Computed properties of Sr3Pd6Sn3As2P (Fmm2)

This crystal was derived from SrPd2GeP (I4mm) by replacing Ge by Sn, then replacing 66.7% of the P by As in an ordered pattern.

VASP relaxed the cell in r2SCAN, with PBE PAW potentials (P, As, Sr_sv, Pd, Sn_d), a 450 eV cutoff, Gaussian smearing of 0.1 eV. A copy was also relaxed with PBEsol (VASP) and the machine-learned potential PET-MAD-S 1.6.

Computing times, on virtual CPUs of a shared Intel Xeon server
Method | k-points | One run
r2SCAN (VASP) | 6×6×6 | not given
r2SCAN (GPAW) | 6×6×6 | 35 min on 8 CPUs
PBEsol (VASP) | 6×6×6 | not given
PET-MAD-S 1.6 | n/a | under 1 s on 1 CPU
PBEsol+DMFT (w2dynamics) | 6×6×6 | not given
One run is the wall time to compute the 15-atom cell from scratch, at fixed geometry with those k-points, plus any analysis of its bands, orbitals and charges, which differs between methods. DMFT's k-points and times are for primitive cells, which can have fewer atoms, and one run covers its bands and all the iterations of its loop.

The formation energy's elemental references include orthorhombic P. The density of states is a broadened average over interpolated bands, and can be 20% or more from the value at the Fermi level itself.

Formation energy (eV/atom): r2SCAN gives −0.799, PBEsol gives −0.773, PET-MAD-S 1.6 gives −0.796
Volume per atom (Å³): r2SCAN gives 21.45, PBEsol gives 20.90, PET-MAD-S 1.6 gives 21.48
Bulk modulus (GPa): PET-MAD-S 1.6 gives 75
Density of states within 0.4 eV of E_F (states/eV per atom): r2SCAN gives 0.43, PBEsol gives 0.46

It has no band gap in r2SCAN. Dynamical mean-field theory (PBEsol+DMFT in w2dynamics; U = 5.1 eV and J = 0.7 eV on Pd d; a static U of 2 eV on As p and 2 eV on P p) describes the paramagnet at 600 K. Such results depend on U and J, and some true Mott insulators stay metals. The paramagnet is a Fermi liquid. It has a mass enhancement of 1.0 and no large unscreened d moment.

At 0 K, PET-MAD-S 1.6 finds a vibration that is very soft or unstable. Its r2SCAN energy of mixing from SrPd2SnP and SrPd2SnAs in the I4mm structure is −4 meV/atom.

data_Sr3Pd6Sn3As2P
_symmetry_space_group_name_H-M 'Fmm2'
_symmetry_Int_Tables_number 42
_cell_length_a 6.4
_cell_length_b 19.24
_cell_length_c 10.454
_cell_angle_alpha 90
_cell_angle_beta 90
_cell_angle_gamma 90
loop_
_atom_site_label
_atom_site_fract_x
_atom_site_fract_y
_atom_site_fract_z
As1 0 0.1644 0.4677
P1 0 0 0.9652
Sn1 0 0.1663 0.2059
Sn2 0 0 0.71
Sr1 0 0.3334 0.3372
Sr2 0 0 0.3377
Pd1 0.25 0.25 0.0749
Pd2 0.238 0.0784 0.0721